Relaxed structures: HgP4

One point defect at a time was put into HgP4: P vacancy (next to 2 P); Hg vacancy; P-on-Hg antisite. The perfect cell has 40 atoms. Its lattice was held, and the atoms relaxed.

A neutral P vacancy (next to 2 P) in HgP4 (P21/c), 40-atom cell, relaxed in r2SCAN:
39
Lattice="-3.7326 5.2574 -7.2815 3.7326 5.2574 7.2815 7.2587 0 -7.9821" pbc="T T T"
P 4.639 4.778 -10.777
P 3.697 6.45 -9.695
P 6.204 3.805 -9.599
P 5.207 2.122 -8.592
P 5.224 7.44 -8.537
Hg 1.789 5.246 -7.721
Hg 6.668 5.395 -7.662
P 3.834 3.01 -7.025
P 3.831 8.237 -7.04
P 2.835 1.395 -5.94
P 2.763 6.673 -5.899
P 5.323 9.375 -5.92
P 5.273 4.065 -5.755
P -0.297 4.166 -5.564
P 4.383 0.442 -4.712
P 4.285 5.697 -4.673
Hg 7.055 2.933 -4.287
P -1.224 5.707 -4.334
Hg 6.627 7.923 -4.334
Hg 0.791 2.624 -3.901
Hg 0.953 7.824 -3.89
P 8.828 4.822 -3.379
P 2.924 10.01 -3.251
P 2.845 4.785 -3.186
P 7.482 6.325 -2.551
P 1.934 1.159 -2.174
P 4.376 3.696 -2.07
P 1.854 6.389 -2.054
P 4.406 8.961 -2.056
P 3.387 2.156 -0.858
P 3.374 7.43 -0.869
Hg 0.022 0.281 -0.454
Hg 5.594 5.106 -0.395
P 1.892 8.401 0.531
P 1.966 3.121 0.632
P 1.011 1.458 1.715
P 1.046 6.749 1.714
P 3.557 4.103 1.776
P 2.589 5.751 2.868

A neutral P vacancy (next to 2 P) in HgP4 (P21/c), 40-atom cell, relaxed in PBEsol:
39
Lattice="-3.7185 5.1882 -7.2429 3.7185 5.1882 7.2429 7.0571 0 -7.8506" pbc="T T T"
P 4.471 4.693 -10.623
P 3.5 6.368 -9.562
P 6.067 3.741 -9.463
P 5.054 2.066 -8.441
P 5.062 7.369 -8.442
Hg 1.681 5.168 -7.653
Hg 6.403 5.341 -7.521
P 3.664 8.18 -6.952
P 3.668 3.021 -6.924
P 5.2 9.299 -5.868
P 2.677 1.388 -5.848
P 2.638 6.592 -5.806
P 5.138 4.016 -5.637
P -0.297 4.134 -5.557
P 4.267 0.495 -4.624
P 4.176 5.666 -4.556
P -1.193 5.663 -4.284
Hg 6.542 7.875 -4.27
Hg 6.948 2.935 -4.197
Hg 0.838 2.556 -3.941
Hg 0.962 7.715 -3.9
P 8.644 4.739 -3.243
P 2.827 9.838 -3.207
P 2.72 4.691 -3.133
P 7.277 6.247 -2.441
P 1.823 1.097 -2.097
P 4.299 3.609 -2.073
P 4.35 8.794 -2.053
P 1.722 6.292 -1.989
P 3.332 2.076 -0.826
P 3.301 7.29 -0.835
Hg 5.47 5.022 -0.371
P 1.838 8.327 0.529
P 1.92 3.107 0.614
P 0.995 1.454 1.742
P 3.539 4.066 1.748
P 1.015 6.661 1.716
P 2.591 5.706 2.87
Hg 3.702 5.323 6.934

A neutral Hg vacancy in HgP4 (P21/c), 40-atom cell, relaxed in r2SCAN:
{"group": "P-1", "cell": {"a": 9.726, "b": 9.726, "c": 10.789, "alpha": 72.8, "beta": 72.8, "gamma": 65.44}, "sites": [["Hg", "1c", 0, 0.5, 0], ["Hg", "2i", 0.1285, 0.1201, 0.8027], ["Hg", "2i", 0.2449, 0.7597, 0.4889], ["Hg", "2i", 0.379, 0.3712, 0.2451], ["P", "2i", 0.0232, 0.2318, 0.4849], ["P", "2i", 0.0429, 0.459, 0.4032], ["P", "2i", 0.0802, 0.1643, 0.1503], ["P", "2i", 0.1137, 0.3975, 0.7323], ["P", "2i", 0.1404, 0.8682, 0.7658], ["P", "2i", 0.1666, 0.0851, 0.3415], ["P", "2i", 0.2059, 0.7953, 0.09], ["P", "2i", 0.2566, 0.0082, 0.0233], ["P", "2i", 0.2692, 0.4828, 0.9811], ["P", "2i", 0.2949, 0.7065, 0.9002], ["P", "2i", 0.3384, 0.4216, 0.6536], ["P", "2i", 0.3585, 0.6425, 0.229], ["P", "2i", 0.3942, 0.1034, 0.2602], ["P", "2i", 0.42, 0.3214, 0.8483], ["P", "2i", 0.4554, 0.0408, 0.5978], ["P", "2i", 0.4864, 0.263, 0.5179]]}

A neutral Hg vacancy in HgP4 (P21/c), 40-atom cell, relaxed in PBEsol:
{"group": "P-1", "cell": {"a": 9.654, "b": 9.654, "c": 10.556, "alpha": 72.52, "beta": 72.52, "gamma": 65.01}, "sites": [["Hg", "1c", 0, 0.5, 0], ["Hg", "2i", 0.1242, 0.1206, 0.806], ["Hg", "2i", 0.2433, 0.7645, 0.4779], ["Hg", "2i", 0.3803, 0.3691, 0.2515], ["P", "2i", 0.0283, 0.2267, 0.4923], ["P", "2i", 0.0482, 0.4556, 0.4024], ["P", "2i", 0.0798, 0.169, 0.1492], ["P", "2i", 0.1105, 0.4003, 0.7368], ["P", "2i", 0.14, 0.8696, 0.76], ["P", "2i", 0.1711, 0.0809, 0.3425], ["P", "2i", 0.2029, 0.7991, 0.0899], ["P", "2i", 0.2621, 0.0094, 0.0202], ["P", "2i", 0.2715, 0.4811, 0.9857], ["P", "2i", 0.2988, 0.7059, 0.897], ["P", "2i", 0.3362, 0.428, 0.6519], ["P", "2i", 0.357, 0.6442, 0.2325], ["P", "2i", 0.4002, 0.1008, 0.254], ["P", "2i", 0.4208, 0.3163, 0.8498], ["P", "2i", 0.4483, 0.0435, 0.599], ["P", "2i", 0.4862, 0.265, 0.5142]]}

A neutral P-on-Hg antisite in HgP4 (P21/c), 40-atom cell, spin-polarized, relaxed in r2SCAN:
40
Lattice="-3.7326 5.2574 -7.2815 3.7326 5.2574 7.2815 7.2587 0 -7.9821" pbc="T T T"
P 4.845 4.639 -10.86
P 3.896 6.44 -10.007
P 6.295 9.13 -9.621
P 6.306 3.721 -9.543
P 5.311 7.464 -8.613
P 5.132 2.167 -8.533
Hg 6.694 0.163 -7.631
Hg 1.58 5.313 -7.591
Hg 6.737 5.197 -7.498
P 3.773 8.377 -7.189
P 3.679 3.128 -7.097
P 2.806 1.455 -5.975
P 2.752 6.835 -6.015
P 5.219 9.354 -5.847
P 5.134 4.04 -5.743
P -0.145 4.027 -5.597
P -2.508 6.578 -5.458
P 4.26 5.796 -4.824
P 4.336 0.513 -4.719
P 7.302 2.327 -4.559
P -0.947 5.563 -4.299
Hg 6.593 7.868 -4.344
Hg 1.146 2.61 -3.992
Hg 1.063 8.032 -3.862
P 8.45 4.786 -3.574
P 2.867 4.874 -3.296
P 2.896 10.102 -3.225
P 7.392 6.385 -2.482
P 1.857 1.164 -2.097
P 4.371 3.784 -2.109
P 1.881 6.442 -2.125
P 4.428 9.063 -2.08
P 3.431 7.446 -0.964
P 3.369 2.229 -0.927
Hg 5.297 5.292 -0.349
P 1.983 8.348 0.524
P 1.962 3.096 0.657
P 1.072 6.737 1.707
P 3.505 4.143 1.774
P 2.582 5.752 2.932

A neutral P-on-Hg antisite in HgP4 (P21/c), 40-atom cell, spin-polarized, relaxed in PBEsol:
40
Lattice="-3.7185 5.1882 -7.2429 3.7185 5.1882 7.2429 7.0571 0 -7.8506" pbc="T T T"
P 4.621 4.572 -10.696
P 3.708 6.327 -9.729
P 6.159 3.62 -9.488
P 6.179 8.992 -9.508
P 4.959 2.087 -8.466
P 5.206 7.348 -8.437
Hg 6.482 0.187 -7.519
Hg 6.592 5.075 -7.444
Hg 1.332 5.301 -7.422
P 3.5 3.104 -7.09
P 3.652 8.301 -7.071
P 2.684 1.443 -5.908
P 2.695 6.717 -5.896
P 5.016 3.903 -5.731
P 5.112 9.249 -5.729
P -0.229 4.038 -5.555
P -2.632 6.578 -5.344
P 4.237 5.682 -4.742
P 4.245 0.573 -4.618
P 6.91 2.278 -4.284
Hg 6.561 7.769 -4.302
P -1.013 5.584 -4.236
Hg 1.225 2.665 -4.022
Hg 1.177 7.921 -3.926
P 8.283 4.651 -3.511
P 2.825 4.76 -3.235
P 2.804 9.965 -3.164
P 7.172 6.234 -2.415
P 1.71 1.163 -2.065
P 4.342 3.677 -2.059
P 1.806 6.341 -2.093
P 4.392 8.969 -2.045
P 3.263 2.152 -0.88
P 3.378 7.342 -0.943
Hg 5.052 5.219 -0.231
P 1.906 8.274 0.5
P 1.885 3.113 0.673
P 1.069 6.623 1.688
P 3.494 4.094 1.756
P 2.625 5.721 2.941
